Relaxed structures: TaNb3P4

In TaNb3P4, a fraction x of the P atoms was replaced by N. Every composition used one cell of 8 atoms with 4 of these sites, and the atoms and the lattice relaxed.

TaNb3P4 (Cm), relaxed in r2SCAN+rVV10:
{"group": "Cm", "cell": {"a": 11.881, "b": 3.332, "c": 6.656, "beta": 106.25}, "sites": [["Nb", "2a", 0.0002, 0.5, 0.7503], ["Nb", "2a", 0.2504, 0, 0.8751], ["Nb", "2a", 0.5, 0, 0.2499], ["P", "2a", 0.1674, 0.5, 0.5832], ["P", "2a", 0.1675, 0.5, 0.0842], ["P", "2a", 0.4165, 0.5, 0.4584], ["P", "2a", 0.4175, 0.5, 0.9587], ["Ta", "2a", 0.2499, 0, 0.375]]}

TaNb3P4 (Cm), relaxed in HSE06:
{"group": "Cm", "cell": {"a": 11.835, "b": 3.322, "c": 6.63, "beta": 106.27}, "sites": [["Nb", "2a", 0, 0.5, 0.2497], ["Nb", "2a", 0.0001, 0.5, 0.7504], ["Nb", "2a", 0.2503, 0, 0.8751], ["P", "2a", 0.1672, 0.5, 0.5838], ["P", "2a", 0.1673, 0.5, 0.0835], ["P", "2a", 0.417, 0.5, 0.4585], ["P", "2a", 0.4175, 0.5, 0.9587], ["Ta", "2a", 0.25, 0, 0.375]]}

TaNb3P3N (Cm), relaxed in PBEsol:
{"group": "Cm", "cell": {"a": 11.611, "b": 3.134, "c": 6.55, "beta": 106.28}, "sites": [["N", "2a", 0.4194, 0.5, 0.9588], ["Nb", "2a", 0.2646, 0, 0.8778], ["Nb", "2a", 0.4937, 0, 0.7686], ["Nb", "2a", 0.4949, 0, 0.2255], ["P", "2a", 0.159, 0.5, 0.5865], ["P", "2a", 0.1718, 0.5, 0.0803], ["P", "2a", 0.4185, 0.5, 0.4592], ["Ta", "2a", 0.2476, 0, 0.378]]}

TaNb3P3N (Cm), relaxed in HSE06:
{"group": "Cm", "cell": {"a": 11.657, "b": 3.144, "c": 6.539, "beta": 106.13}, "sites": [["N", "2a", 0.4194, 0.5, 0.959], ["Nb", "2a", 0.2646, 0, 0.8781], ["Nb", "2a", 0.4938, 0, 0.768], ["Nb", "2a", 0.4949, 0, 0.2261], ["P", "2a", 0.1595, 0.5, 0.5873], ["P", "2a", 0.1716, 0.5, 0.0799], ["P", "2a", 0.4179, 0.5, 0.4589], ["Ta", "2a", 0.2477, 0, 0.3775]]}

TaNb3P2N2 (Cm), relaxed in PBEsol:
{"group": "Cm", "cell": {"a": 11.31, "b": 3.041, "c": 6.338, "beta": 104.64}, "sites": [["N", "2a", 0.1707, 0.5, 0.6045], ["N", "2a", 0.4191, 0.5, 0.9494], ["Nb", "2a", 0.0061, 0.5, 0.7609], ["Nb", "2a", 0.26, 0, 0.8556], ["Nb", "2a", 0.4902, 0, 0.2197], ["P", "2a", 0.1752, 0.5, 0.0868], ["P", "2a", 0.4124, 0.5, 0.4565], ["Ta", "2a", 0.2357, 0, 0.4012]]}

TaNb3P2N2 (Cm), relaxed in r2SCAN+rVV10:
{"group": "Cm", "cell": {"a": 11.389, "b": 3.059, "c": 6.351, "beta": 104.78}, "sites": [["N", "2a", 0.1703, 0.5, 0.6021], ["N", "2a", 0.4185, 0.5, 0.95], ["Nb", "2a", 0.0057, 0.5, 0.7606], ["Nb", "2a", 0.2597, 0, 0.8565], ["Nb", "2a", 0.4912, 0, 0.2216], ["P", "2a", 0.1749, 0.5, 0.087], ["P", "2a", 0.4125, 0.5, 0.4562], ["Ta", "2a", 0.2366, 0, 0.4008]]}

TaNb3P2N2 (Cm), relaxed in HSE06:
{"group": "Cm", "cell": {"a": 11.352, "b": 3.049, "c": 6.328, "beta": 104.74}, "sites": [["N", "2a", 0.1703, 0.5, 0.6033], ["N", "2a", 0.4187, 0.5, 0.9496], ["Nb", "2a", 0.0058, 0.5, 0.7607], ["Nb", "2a", 0.2596, 0, 0.8567], ["Nb", "2a", 0.4909, 0, 0.2207], ["P", "2a", 0.175, 0.5, 0.0867], ["P", "2a", 0.4127, 0.5, 0.4561], ["Ta", "2a", 0.2365, 0, 0.4009]]}

TaNb3PN3 (Cm), relaxed in PBEsol:
{"group": "Cm", "cell": {"a": 10.987, "b": 2.937, "c": 6.119, "beta": 105.78}, "sites": [["N", "2a", 0.168, 0.5, 0.5833], ["N", "2a", 0.4166, 0.5, 0.9548], ["N", "2a", 0.4167, 0.5, 0.4608], ["Nb", "2a", 0.2569, 0, 0.8573], ["Nb", "2a", 0.4908, 0, 0.2496], ["Nb", "2a", 0.497, 0, 0.7418], ["P", "2a", 0.1684, 0.5, 0.0857], ["Ta", "2a", 0.255, 0, 0.4014]]}

TaNb3PN3 (Cm), relaxed in HSE06:
{"group": "Cm", "cell": {"a": 11.012, "b": 2.942, "c": 6.114, "beta": 105.72}, "sites": [["N", "2a", 0.1688, 0.5, 0.5839], ["N", "2a", 0.4161, 0.5, 0.9541], ["N", "2a", 0.4167, 0.5, 0.461], ["Nb", "2a", 0.2568, 0, 0.858], ["Nb", "2a", 0.4908, 0, 0.249], ["Nb", "2a", 0.4968, 0, 0.7421], ["P", "2a", 0.1684, 0.5, 0.0856], ["Ta", "2a", 0.2551, 0, 0.4009]]}

TaNb3N4 (Cm), relaxed in r2SCAN+rVV10:
{"group": "Cm", "cell": {"a": 10.672, "b": 2.897, "c": 5.801, "beta": 105.77}, "sites": [["N", "2a", 0.1689, 0.5, 0.5816], ["N", "2a", 0.1692, 0.5, 0.0874], ["N", "2a", 0.4151, 0.5, 0.458], ["N", "2a", 0.4182, 0.5, 0.9586], ["Nb", "2a", 0.2503, 0, 0.875], ["Nb", "2a", 0.4988, 0, 0.249], ["Nb", "2a", 0.4998, 0, 0.7503], ["Ta", "2a", 0.2492, 0, 0.3747]]}

TaNb3N4 (Cm), relaxed in HSE06:
{"group": "Cm", "cell": {"a": 10.636, "b": 2.886, "c": 5.778, "beta": 105.76}, "sites": [["N", "2a", 0.1687, 0.5, 0.5823], ["N", "2a", 0.1691, 0.5, 0.0866], ["N", "2a", 0.4155, 0.5, 0.4582], ["N", "2a", 0.4183, 0.5, 0.9586], ["Nb", "2a", 0.2503, 0, 0.875], ["Nb", "2a", 0.4987, 0, 0.2488], ["Nb", "2a", 0.4998, 0, 0.7504], ["Ta", "2a", 0.2492, 0, 0.3747]]}
